Relaxed structures: Ag2AlGaTe4

In Ag2AlGaTe4, every Te atom was replaced by S or Se. Each began in the structure of Ag2AlGaTe4, and the atoms and the lattice relaxed within its symmetry.

Ag2AlGaTe4 (I-4), relaxed in MS2 (GPAW):
{"group": "I-4", "cell": {"a": 6.281, "c": 12.099}, "sites": [["Ag", "2a", 0, 0, 0], ["Ag", "2d", 0, 0.5, 0.75], ["Al", "2c", 0, 0.5, 0.25], ["Ga", "2b", 0, 0, 0.5], ["Te", "8g", 0.2349, 0.75, 0.3747]]}

Ag2AlGaTe4 (I-4), relaxed in LDA (CP2K):
{"group": "I-4", "cell": {"a": 6.243, "c": 12.057}, "sites": [["Ag", "2a", 0, 0, 0], ["Ag", "2d", 0, 0.5, 0.75], ["Al", "2c", 0, 0.5, 0.25], ["Ga", "2b", 0, 0, 0.5], ["Te", "8g", 0.2347, 0.7496, 0.3745]]}

Ag2AlGaS4 (I-4), relaxed in MS2 (GPAW):
{"group": "I-4", "cell": {"a": 5.747, "c": 10.41}, "sites": [["Ag", "2a", 0, 0, 0], ["Ag", "2d", 0, 0.5, 0.75], ["Al", "2c", 0, 0.5, 0.25], ["Ga", "2b", 0, 0, 0.5], ["S", "8g", 0.2095, 0.747, 0.3732]]}

Ag2AlGaSe4 (I-4), relaxed in MS2 (GPAW):
{"group": "I-4", "cell": {"a": 5.977, "c": 11.006}, "sites": [["Ag", "2a", 0, 0, 0], ["Ag", "2d", 0, 0.5, 0.75], ["Al", "2c", 0, 0.5, 0.25], ["Ga", "2b", 0, 0, 0.5], ["Se", "8g", 0.2184, 0.7482, 0.3738]]}

Ag2AlGaSe4 (I-4), relaxed in LDA (CP2K):
{"group": "I-4", "cell": {"a": 5.858, "c": 11.016}, "sites": [["Ag", "2a", 0, 0, 0], ["Ag", "2d", 0, 0.5, 0.75], ["Al", "2c", 0, 0.5, 0.25], ["Ga", "2b", 0, 0, 0.5], ["Se", "8g", 0.2235, 0.7487, 0.374]]}
